Crystal record: Ag2In3 (C2/m)

This crystal was modelled from Cu2In3 (C2/m; itself made from In by substitution) by replacing Cu by Ag.

Method
PBEsol: plane-wave DFT, gave the structure
SevenNet-0: machine-learned potential, relaxed for itself

Computing times, on virtual CPUs of a shared Intel Xeon (Granite Rapids) server
Method | k-points | One run
PBEsol | 15×15×4 | 3.9 min on 1 CPU
r2SCAN+rVV10 | 15×15×4 | 2.2 min on 1 CPU
SevenNet-0 | n/a | under 1 s on 1 CPU
One run is the wall time to compute the 5-atom cell from scratch, at fixed geometry with those k-points, plus any analysis of its bands, orbitals and charges, which differs between methods.

A machine-learned potential finds that this structure, once disturbed, distorts and gains at least 23 meV per atom. The relaxed crystal lies within 0.1 Å of the higher symmetry R-3m. In a test of crystals so near a higher symmetry, about one in twenty had stopped over 1 meV per atom short of its minimum. The density of states is a broadened average over interpolated bands, and can be 20% or more from the value at the Fermi level itself.

Properties
Property | PBEsol | SevenNet-0
Formation energy (eV/atom) | 0.009 | −0.014
Volume per atom (Å³) | 21.07 | 22.83
Bulk modulus (GPa) | n/a | 50
Density of states at E_F (states/eV per atom) | 0.35 | n/a
Highest phonon at Γ (cm⁻¹) | 152 | 127

It has no band gap in PBEsol.

Stability
At 0 K, PBEsol finds no imaginary vibration at the zone centre, though SevenNet-0 finds it unstable, with imaginary vibration in a supercell of 80 atoms (down to 43i cm⁻¹).

Structure
The crystal is monoclinic (C2/m). Its primitive cell in POSCAR format:
Ag2In3
1.0
2.8613 -1.6166 -0.0618
2.8613 1.6166 -0.0618
-1.6714 0 11.4248
Ag In
2 3
Direct
0.5999 0.5999 0.3054
0.4001 0.4001 0.6946
0.7968 0.7968 0.8878
0.2032 0.2032 0.1122
0 0 0.5